Relaxed structures: TaPd

In TaPd, one Ta atom in 16 was replaced by Sc, Zr or Mo. All runs used one cell of 32 atoms, in which the atoms and the lattice relaxed.

Sc substituting for Ta in TaPd (P4/nmm), 1 in 16, relaxed in r2SCAN:
{"group": "I4mm", "cell": {"a": 9.288, "c": 12.211}, "sites": [["Pd", "2a", 0, 0, 0.4423], ["Pd", "2a", 0, 0, 0.941], ["Pd", "4b", 0, 0.5, 0.4418], ["Pd", "8c", 0.2487, 0.2487, 0.4394], ["Pd", "8d", 0, 0.2498, 0.8094], ["Pd", "8d", 0, 0.2563, 0.3097], ["Sc", "2a", 0, 0, 0.2063], ["Ta", "2a", 0, 0, 0.6975], ["Ta", "4b", 0, 0.5, 0.1956], ["Ta", "8c", 0.2489, 0.2489, 0.196], ["Ta", "8d", 0, 0.2495, 0.5532], ["Ta", "8d", 0, 0.2499, 0.0519]]}

Sc substituting for Ta in TaPd (P4/nmm), 1 in 16, relaxed in PBEsol:
{"group": "I4mm", "cell": {"a": 9.265, "c": 12.054}, "sites": [["Pd", "2a", 0, 0, 0.4422], ["Pd", "2a", 0, 0, 0.9404], ["Pd", "4b", 0, 0.5, 0.4412], ["Pd", "8c", 0.2488, 0.2488, 0.439], ["Pd", "8d", 0, 0.25, 0.8098], ["Pd", "8d", 0, 0.2555, 0.3101], ["Sc", "2a", 0, 0, 0.2053], ["Ta", "2a", 0, 0, 0.6975], ["Ta", "4b", 0, 0.5, 0.1957], ["Ta", "8c", 0.2489, 0.2489, 0.1961], ["Ta", "8d", 0, 0.2496, 0.5533], ["Ta", "8d", 0, 0.25, 0.0519]]}

Sc substituting for Ta in TaPd (P4/nmm), 1 in 16, relaxed in HSE06:
{"group": "I4mm", "cell": {"a": 9.262, "c": 12.255}, "sites": [["Pd", "2a", 0, 0, 0.4421], ["Pd", "2a", 0, 0, 0.9409], ["Pd", "4b", 0, 0.5, 0.442], ["Pd", "8c", 0.2487, 0.2487, 0.4394], ["Pd", "8d", 0, 0.2498, 0.8094], ["Pd", "8d", 0, 0.2566, 0.3096], ["Sc", "2a", 0, 0, 0.207], ["Ta", "2a", 0, 0, 0.6981], ["Ta", "4b", 0, 0.5, 0.1956], ["Ta", "8c", 0.249, 0.249, 0.1962], ["Ta", "8d", 0, 0.2494, 0.5529], ["Ta", "8d", 0, 0.2496, 0.0517]]}

Sc substituting for Ta in TaPd (P4/nmm), 1 in 16, relaxed in HISS:
{"group": "I4mm", "cell": {"a": 9.224, "c": 12.285}, "sites": [["Pd", "2a", 0, 0, 0.442], ["Pd", "2a", 0, 0, 0.941], ["Pd", "4b", 0, 0.5, 0.442], ["Pd", "8c", 0.2487, 0.2487, 0.4395], ["Pd", "8d", 0, 0.2497, 0.8094], ["Pd", "8d", 0, 0.2568, 0.3095], ["Sc", "2a", 0, 0, 0.2074], ["Ta", "2a", 0, 0, 0.6982], ["Ta", "4b", 0, 0.5, 0.1956], ["Ta", "8c", 0.2492, 0.2492, 0.1962], ["Ta", "8d", 0, 0.2494, 0.5527], ["Ta", "8d", 0, 0.2495, 0.0518]]}

Zr substituting for Ta in TaPd (P4/nmm), 1 in 16, relaxed in r2SCAN:
{"group": "I4mm", "cell": {"a": 9.311, "c": 12.188}, "sites": [["Pd", "2a", 0, 0, 0.4418], ["Pd", "2a", 0, 0, 0.9406], ["Pd", "4b", 0, 0.5, 0.4419], ["Pd", "8c", 0.2491, 0.2491, 0.4396], ["Pd", "8d", 0, 0.2501, 0.8095], ["Pd", "8d", 0, 0.2567, 0.3105], ["Ta", "2a", 0, 0, 0.6978], ["Ta", "4b", 0, 0.5, 0.1958], ["Ta", "8c", 0.2499, 0.2499, 0.1963], ["Ta", "8d", 0, 0.2495, 0.553], ["Ta", "8d", 0, 0.2511, 0.0513], ["Zr", "2a", 0, 0, 0.2038]]}

Zr substituting for Ta in TaPd (P4/nmm), 1 in 16, relaxed in PBEsol:
{"group": "I4mm", "cell": {"a": 9.285, "c": 12.042}, "sites": [["Pd", "2a", 0, 0, 0.4417], ["Pd", "2a", 0, 0, 0.9399], ["Pd", "4b", 0, 0.5, 0.4413], ["Pd", "8c", 0.2492, 0.2492, 0.4393], ["Pd", "8d", 0, 0.2503, 0.8099], ["Pd", "8d", 0, 0.2559, 0.3109], ["Ta", "2a", 0, 0, 0.6977], ["Ta", "4b", 0, 0.5, 0.1959], ["Ta", "8c", 0.2499, 0.2499, 0.1964], ["Ta", "8d", 0, 0.2496, 0.5531], ["Ta", "8d", 0, 0.2511, 0.0513], ["Zr", "2a", 0, 0, 0.2029]]}

Zr substituting for Ta in TaPd (P4/nmm), 1 in 16, relaxed in HSE06:
{"group": "I4mm", "cell": {"a": 9.289, "c": 12.212}, "sites": [["Pd", "2a", 0, 0, 0.4416], ["Pd", "2a", 0, 0, 0.9406], ["Pd", "4b", 0, 0.5, 0.4417], ["Pd", "8c", 0.2491, 0.2491, 0.4396], ["Pd", "8d", 0, 0.25, 0.8095], ["Pd", "8d", 0, 0.2564, 0.3105], ["Ta", "2a", 0, 0, 0.698], ["Ta", "4b", 0, 0.5, 0.1962], ["Ta", "8c", 0.25, 0.25, 0.1965], ["Ta", "8d", 0, 0.2495, 0.5527], ["Ta", "8d", 0, 0.2509, 0.0511], ["Zr", "2a", 0, 0, 0.2043]]}

Zr substituting for Ta in TaPd (P4/nmm), 1 in 16, relaxed in HISS:
{"group": "I4mm", "cell": {"a": 9.251, "c": 12.242}, "sites": [["Pd", "2a", 0, 0, 0.4415], ["Pd", "2a", 0, 0, 0.9408], ["Pd", "4b", 0, 0.5, 0.4418], ["Pd", "8c", 0.2491, 0.2491, 0.4397], ["Pd", "8d", 0, 0.2499, 0.8095], ["Pd", "8d", 0, 0.2566, 0.3104], ["Ta", "2a", 0, 0, 0.6982], ["Ta", "4b", 0, 0.5, 0.1962], ["Ta", "8c", 0.2499, 0.2499, 0.6966], ["Ta", "8d", 0, 0.2495, 0.5525], ["Ta", "8d", 0, 0.2508, 0.051], ["Zr", "2a", 0, 0, 0.2048]]}

Mo substituting for Ta in TaPd (P4/nmm), 1 in 16, relaxed in r2SCAN:
{"group": "I4mm", "cell": {"a": 9.303, "c": 12.077}, "sites": [["Mo", "2a", 0, 0, 0.1843], ["Pd", "2a", 0, 0, 0.4394], ["Pd", "2a", 0, 0, 0.9386], ["Pd", "4b", 0, 0.5, 0.4404], ["Pd", "8c", 0.2496, 0.2496, 0.9409], ["Pd", "8d", 0, 0.2482, 0.3084], ["Pd", "8d", 0, 0.2496, 0.8108], ["Ta", "2a", 0, 0, 0.6972], ["Ta", "4b", 0, 0.5, 0.1982], ["Ta", "8c", 0.248, 0.248, 0.6989], ["Ta", "8d", 0, 0.2475, 0.0547], ["Ta", "8d", 0, 0.25, 0.5521]]}

Mo substituting for Ta in TaPd (P4/nmm), 1 in 16, relaxed in PBEsol:
{"group": "I4mm", "cell": {"a": 9.277, "c": 11.938}, "sites": [["Mo", "2a", 0, 0, 0.1863], ["Pd", "2a", 0, 0, 0.4384], ["Pd", "2a", 0, 0, 0.939], ["Pd", "4b", 0, 0.5, 0.4399], ["Pd", "8c", 0.2496, 0.2496, 0.9405], ["Pd", "8d", 0, 0.2481, 0.3089], ["Pd", "8d", 0, 0.2494, 0.8111], ["Ta", "2a", 0, 0, 0.6971], ["Ta", "4b", 0, 0.5, 0.1981], ["Ta", "8c", 0.2482, 0.2482, 0.6986], ["Ta", "8d", 0, 0.2478, 0.0547], ["Ta", "8d", 0, 0.2499, 0.552]]}

Mo substituting for Ta in TaPd (P4/nmm), 1 in 16, relaxed in HSE06:
{"group": "I4mm", "cell": {"a": 9.283, "c": 12.094}, "sites": [["Mo", "2a", 0, 0, 0.183], ["Pd", "2a", 0, 0, 0.4404], ["Pd", "2a", 0, 0, 0.9385], ["Pd", "4b", 0, 0.5, 0.44], ["Pd", "8c", 0.2496, 0.2496, 0.9409], ["Pd", "8d", 0, 0.2472, 0.3083], ["Pd", "8d", 0, 0.2498, 0.8109], ["Ta", "2a", 0, 0, 0.6977], ["Ta", "4b", 0, 0.5, 0.1984], ["Ta", "8c", 0.2477, 0.2477, 0.6998], ["Ta", "8d", 0, 0.2476, 0.0543], ["Ta", "8d", 0, 0.2504, 0.5517]]}

Mo substituting for Ta in TaPd (P4/nmm), 1 in 16, relaxed in HISS:
{"group": "I4mm", "cell": {"a": 9.239, "c": 12.139}, "sites": [["Mo", "2a", 0, 0, 0.1825], ["Pd", "2a", 0, 0, 0.4409], ["Pd", "2a", 0, 0, 0.9384], ["Pd", "4b", 0, 0.5, 0.4399], ["Pd", "8c", 0.2497, 0.2497, 0.941], ["Pd", "8d", 0, 0.2469, 0.3083], ["Pd", "8d", 0, 0.25, 0.8108], ["Ta", "2a", 0, 0, 0.6978], ["Ta", "4b", 0, 0.5, 0.1985], ["Ta", "8c", 0.2477, 0.2477, 0.7001], ["Ta", "8d", 0, 0.2477, 0.054], ["Ta", "8d", 0, 0.2505, 0.5517]]}
